Computed properties of CoNi2S4 (C2/m)

This crystal was derived from CoNi2Se4 (C2/m) by replacing Se by S.

How was it computed?
VASP relaxed the cell in r2SCAN, with PBE PAW potentials (S, Co, Ni), a 450 eV cutoff, Gaussian smearing of 0.1 eV. A copy was also relaxed with PBEsol (VASP) and the machine-learned potential MACE-MPA-0.

Computing times, on virtual CPUs of a shared Intel Xeon server
Method | k-points | One run
r2SCAN (VASP) | 10×10×7 | not given
PBEsol (VASP) | 10×10×7 | not given
mBEEF (VASP) | 10×10×7 | not given
MACE-MPA-0 | n/a | under 1 s on 1 CPU
PBEsol+DMFT (w2dynamics) | 10×6×10 | 10 min on 8 CPUs
One run is the wall time to compute the 7-atom cell from scratch, at fixed geometry with those k-points, plus any analysis of its bands, orbitals and charges, which differs between methods. DMFT's k-points and times are for primitive cells, which can have fewer atoms, and one run covers its bands and all the iterations of its loop.

The properties listed below are for a state with no moment on Co or Ni. The formation energy's elemental references include the S8 molecule. The density of states is a broadened average over interpolated bands, and can be 20% or more from the value at the Fermi level itself. A review of the runs doubts the density of states from r2SCAN (VASP) and mBEEF (VASP), as the average over energy may be far from the value at the Fermi level itself, and can even change the other way.

What does the calculation predict?
Formation energy (eV/atom): r2SCAN gives −0.414, PBEsol gives −0.447, MACE-MPA-0 gives −0.323
Volume per atom (Å³): r2SCAN gives 13.94, PBEsol gives 13.35, MACE-MPA-0 gives 14.26
Bulk modulus (GPa): MACE-MPA-0 gives 106
Density of states at E_F (states/eV per atom): r2SCAN gives 0.59, PBEsol gives 0.59

It has no band gap in r2SCAN, and the states at the Fermi level are mainly Ni d, S p and Co d. Dynamical mean-field theory (PBEsol+DMFT in w2dynamics; U = 7.3 eV and J = 0.88 eV on Co d; U = 8.5 eV and J = 0.93 eV on Ni d; a static U of 3 eV on S p) describes the paramagnet at 600 K. Such results depend on U and J, and some true Mott insulators stay metals. The paramagnet is a Fermi liquid. It has a mass enhancement of 1.3 and no large unscreened d moment.

What has been measured?
A sample of this composition has been made, with a cell that fits Fd-3m (Huang et al., 1971).

What is known of its stability?
At 0 K, MACE-MPA-0 finds no imaginary vibration in a supercell of 14 atoms.

Where are the atoms?
The crystal is monoclinic, C2/m (No. 12), with a = 11.364 Å, b = 3.366 Å, c = 5.762 Å, β = 117.7°. Its sites are Co 2a (0, 0, 0); Ni 4i (0.2673, 0, 0.295); S 4i (0.1166, 0, 0.445), 4i (0.3682, 0, 0.023).